Relaxed structures: SrMgNiGa

One point defect at a time was put into SrMgNiGa: Ni-on-Mg antisite; Ga-on-Ni antisite. The perfect cell has 32 atoms. Its lattice was held, and the atoms relaxed.

SrMgNiGa (R3m), relaxed in r2SCAN:
{"group": "R3m", "cell": {"a": 4.277, "c": 17.674}, "sites": [["Ga", "3a", 0, 0, 0.2094], ["Mg", "3a", 0, 0, 0.8152], ["Ni", "3a", 0, 0, 0.5375], ["Sr", "3a", 0, 0, 0]]}

SrMgNiGa (R3m), relaxed in r2SCAN+rVV10:
{"group": "R3m", "cell": {"a": 4.265, "c": 17.478}, "sites": [["Ga", "3a", 0, 0, 0.2096], ["Mg", "3a", 0, 0, 0.8146], ["Ni", "3a", 0, 0, 0.537], ["Sr", "3a", 0, 0, 0.0008]]}

A neutral Ni-on-Mg antisite in SrMgNiGa (R3m), 32-atom cell, relaxed in r2SCAN:
{"group": "R3m", "cell": {"a": 8.555, "c": 35.348}, "sites": [["Ga", "3a", 0, 0, 0.3949], ["Ga", "3a", 0, 0, 0.8903], ["Ga", "9b", 0.0016, 0.5008, 0.895], ["Ga", "9b", 0.1726, 0.3451, 0.7334], ["Mg", "3a", 0, 0, 0.5922], ["Mg", "9b", 0.0029, 0.5014, 0.0935], ["Mg", "9b", 0.0067, 0.5034, 0.5911], ["Ni", "3a", 0, 0, 0.0834], ["Ni", "3a", 0, 0, 0.2329], ["Ni", "3a", 0, 0, 0.7334], ["Ni", "9b", 0.0005, 0.5002, 0.2288], ["Ni", "9b", 0.0029, 0.5014, 0.7345], ["Sr", "3a", 0, 0, 0.0022], ["Sr", "3a", 0, 0, 0.5006], ["Sr", "9b", 0.1676, 0.3352, 0.3343], ["Sr", "9b", 0.1745, 0.3491, 0.8301]]}

A neutral Ni-on-Mg antisite in SrMgNiGa (R3m), 32-atom cell, relaxed in PBEsol:
{"group": "R3m", "cell": {"a": 8.491, "c": 34.94}, "sites": [["Ga", "3a", 0, 0, 0.3951], ["Ga", "3a", 0, 0, 0.8875], ["Ga", "9b", 0.0019, 0.5009, 0.8943], ["Ga", "9b", 0.1722, 0.3444, 0.733], ["Mg", "3a", 0, 0, 0.5933], ["Mg", "9b", 0.0019, 0.501, 0.0953], ["Mg", "9b", 0.0101, 0.5051, 0.5921], ["Ni", "3a", 0, 0, 0.0842], ["Ni", "3a", 0, 0, 0.2326], ["Ni", "3a", 0, 0, 0.7325], ["Ni", "9b", 0.0004, 0.5002, 0.2267], ["Ni", "9b", 0.0017, 0.5009, 0.7346], ["Sr", "3a", 0, 0, 0.003], ["Sr", "3a", 0, 0, 0.5007], ["Sr", "9b", 0.1673, 0.3346, 0.3351], ["Sr", "9b", 0.1766, 0.3532, 0.8299]]}

A neutral Ni-on-Mg antisite in SrMgNiGa (R3m), 32-atom cell, relaxed in r2SCAN+rVV10:
{"group": "R3m", "cell": {"a": 8.53, "c": 34.956}, "sites": [["Ga", "3a", 0, 0, 0.3954], ["Ga", "3a", 0, 0, 0.8894], ["Ga", "9b", 0.0018, 0.5009, 0.895], ["Ga", "9b", 0.1723, 0.3445, 0.733], ["Mg", "3a", 0, 0, 0.5924], ["Mg", "9b", 0.0013, 0.5007, 0.0939], ["Mg", "9b", 0.0081, 0.5041, 0.5913], ["Ni", "3a", 0, 0, 0.0841], ["Ni", "3a", 0, 0, 0.2339], ["Ni", "3a", 0, 0, 0.7325], ["Ni", "9b", 0.0005, 0.5002, 0.2286], ["Ni", "9b", 0.0035, 0.5018, 0.7356], ["Sr", "3a", 0, 0, 0.0019], ["Sr", "3a", 0, 0, 0.5], ["Sr", "9b", 0.1671, 0.3343, 0.3339], ["Sr", "9b", 0.1759, 0.3518, 0.8296]]}

A neutral Ga-on-Ni antisite in SrMgNiGa (R3m), 32-atom cell, relaxed in r2SCAN:
{"group": "R3m", "cell": {"a": 8.555, "c": 35.348}, "sites": [["Ga", "3a", 0, 0, 0.2351], ["Ga", "3a", 0, 0, 0.3959], ["Ga", "3a", 0, 0, 0.8901], ["Ga", "9b", 0, 0.5, 0.3958], ["Ga", "9b", 0.1719, 0.3437, 0.2282], ["Mg", "3a", 0, 0, 0.0932], ["Mg", "3a", 0, 0, 0.5949], ["Mg", "9b", 0.019, 0.5095, 0.5938], ["Mg", "9b", 0.1668, 0.3336, 0.4255], ["Ni", "3a", 0, 0, 0.7311], ["Ni", "9b", 0.0009, 0.5004, 0.2299], ["Ni", "9b", 0.1667, 0.3333, 0.0652], ["Sr", "3a", 0, 0, 0.0025], ["Sr", "3a", 0, 0, 0.4984], ["Sr", "9b", 0.0024, 0.5012, 0.0005], ["Sr", "9b", 0.1669, 0.3338, 0.8315]]}

A neutral Ga-on-Ni antisite in SrMgNiGa (R3m), 32-atom cell, relaxed in PBEsol:
{"group": "R3m", "cell": {"a": 8.491, "c": 34.94}, "sites": [["Ga", "3a", 0, 0, 0.2483], ["Ga", "3a", 0, 0, 0.3959], ["Ga", "3a", 0, 0, 0.8858], ["Ga", "9b", 0.0006, 0.5003, 0.3944], ["Ga", "9b", 0.17, 0.34, 0.228], ["Mg", "3a", 0, 0, 0.0943], ["Mg", "3a", 0, 0, 0.5954], ["Mg", "9b", 0.0321, 0.5161, 0.5947], ["Mg", "9b", 0.1678, 0.3357, 0.4266], ["Ni", "3a", 0, 0, 0.7288], ["Ni", "9b", 0.0012, 0.5006, 0.2275], ["Ni", "9b", 0.1667, 0.3334, 0.0642], ["Sr", "3a", 0, 0, 0.0037], ["Sr", "3a", 0, 0, 0.4988], ["Sr", "9b", 0.0069, 0.5035, 0], ["Sr", "9b", 0.1696, 0.3393, 0.8317]]}

A neutral Ga-on-Ni antisite in SrMgNiGa (R3m), 32-atom cell, relaxed in r2SCAN+rVV10:
{"group": "R3m", "cell": {"a": 8.53, "c": 34.956}, "sites": [["Ga", "3a", 0, 0, 0.2361], ["Ga", "3a", 0, 0, 0.3958], ["Ga", "3a", 0, 0, 0.89], ["Ga", "9b", 0.0001, 0.5001, 0.3955], ["Ga", "9b", 0.1718, 0.3436, 0.2281], ["Mg", "3a", 0, 0, 0.0933], ["Mg", "3a", 0, 0, 0.5952], ["Mg", "9b", 0.0194, 0.5097, 0.5941], ["Mg", "9b", 0.167, 0.3339, 0.4257], ["Ni", "3a", 0, 0, 0.731], ["Ni", "9b", 0, 0.5, 0.732], ["Ni", "9b", 0.0008, 0.5004, 0.2302], ["Sr", "3a", 0, 0, 0.002], ["Sr", "3a", 0, 0, 0.4981], ["Sr", "9b", 0.003, 0.5015, 0], ["Sr", "9b", 0.1673, 0.3346, 0.8313]]}
